Crystal record: KBiGe2O6 (I-42m)

KBiGe2O6 was built from KLaSn2O6 (I-42m; itself made from SrTiO3 by substitution) by replacing Sn by Hf, then replacing La by Bi, then replacing Hf by Ge.

We optimised the atoms and lattice with plane-wave r2SCAN in our DFT code, keeping the symmetry. We then ran the hybrid HSEsol (VASP) on the result. For comparison we relaxed it with PBEsol (VASP) and the machine-learned potential MACE-MPA-0.

Computing times, on virtual CPUs of a shared Intel Xeon (Granite Rapids) server
Method | k-points | One run
r2SCAN (our DFT code) | 6×6×6 | 67 s on 1 CPU
r2SCAN (VASP) | 6×6×6 | not given
PBEsol (VASP) | 6×6×6 | not given
r2SCAN+rVV10 (our DFT code) | 6×6×6 | 33 s on 1 CPU
HSEsol (VASP) | 3×3×3 | not given
MACE-MPA-0 | n/a | under 1 s on 1 CPU
One run is the wall time to compute the 10-atom cell from scratch, at fixed geometry with those k-points, plus any analysis of its bands, orbitals and charges, which differs between methods.

A machine-learned potential finds that this structure, once disturbed, distorts and gains at least 14 meV per atom. Spin-orbit coupling is left out of the properties listed below, though the crystal holds Bi.

The crystal is tetragonal (I-42m). Its primitive cell in extended XYZ format, in Å:
10
Lattice="-2.6574 2.6574 3.8591 2.6574 -2.6574 3.8591 2.6574 2.6574 -3.8591" pbc="T T T"
O 1.519 1.519 1.836
O 1.139 -1.139 2.023
O -1.139 1.139 2.023
O 1.139 1.139 5.695
O 0 2.657 0
O 2.657 0 0
K 0 0 0
Ge 0 2.657 1.93
Ge 2.657 0 1.93
Bi 0 0 3.859

At 0 K, MACE-MPA-0 finds it unstable, with imaginary vibration at the zone centre (down to 155i cm⁻¹).

Method | Band gap (eV) | Formation energy (eV/atom) | Volume per atom (Å³) | Harmonic-mean electron mass (m_e)
r2SCAN | 1.69 | −1.573 | 10.90 | 0.418
HSEsol | 2.59 | n/a | n/a | n/a
PBEsol | 1.17 | −1.560 | 10.97 | 0.580
MACE-MPA-0 | n/a | −1.557 | 11.46 | n/a

In r2SCAN the gap is direct; the valence edge is mainly O p; the conduction edge is mainly Ge s and O p.